TaWMo2Si8 (Pmmm)

The starting structure is that of WMoSi4 (P4/mmm), with half of the W replaced by Ta in one ordered arrangement.

Method
We optimised the atoms and lattice with plane-wave r2SCAN in VASP, keeping the symmetry. For comparison we relaxed it with PBEsol (VASP), the machine-learned potential MACE-MPA-0 and revTPSS (VASP).

Computing times, on virtual CPUs of a shared Intel Xeon server
Method | k-points | One run
r2SCAN (VASP) | 9×5×4 | not given
r2SCAN (GPAW) | 9×5×4 | 2.6 min on 8 CPUs
PBEsol (VASP) | 9×5×4 | not given
revTPSS (VASP) | 9×5×4 | not given
MACE-MPA-0 | n/a | under 1 s on 1 CPU
One run is the wall time to compute the 12-atom cell from scratch, at fixed geometry with those k-points, plus any analysis of its bands, orbitals and charges, which differs between methods.

The density of states is a broadened average over interpolated bands, and can be 20% or more from the value at the Fermi level itself.

Structure
The crystal is orthorhombic (Pmmm). Its primitive cell in extended XYZ format, in Å:
12
Lattice="3.2151 0 0 0 6.4544 0 0 0 7.9032" pbc="T T T"
Si 1.608 3.227 1.298
Si 0 1.64 5.28
Si 0 1.64 2.623
Si 1.608 3.227 6.605
Si 1.608 0 1.287
Si 0 4.814 5.28
Si 0 4.814 2.623
Si 1.608 0 6.616
Mo 0 1.625 0
Mo 0 4.829 0
Ta 1.608 0 3.952
W 1.608 3.227 3.952

Stability
At 0 K, PBEsol finds no imaginary vibration at the zone centre.

Properties
Property | Method and value
Formation energy (eV/atom) | r2SCAN gives −0.394, PBEsol gives −0.538, MACE-MPA-0 gives −0.457, revTPSS gives −0.592
Bulk modulus (GPa) | PBEsol gives 215, MACE-MPA-0 gives 249
Density of states within 0.4 eV of E_F (states/eV per atom) | r2SCAN gives 0.20, PBEsol gives 0.22, revTPSS gives 0.21
Shear modulus (GPa) | PBEsol gives 170, MACE-MPA-0 gives 175

Local-orbital optB88-vdW in the program CP2K disagrees on the formation energy, giving −0.225 eV/atom.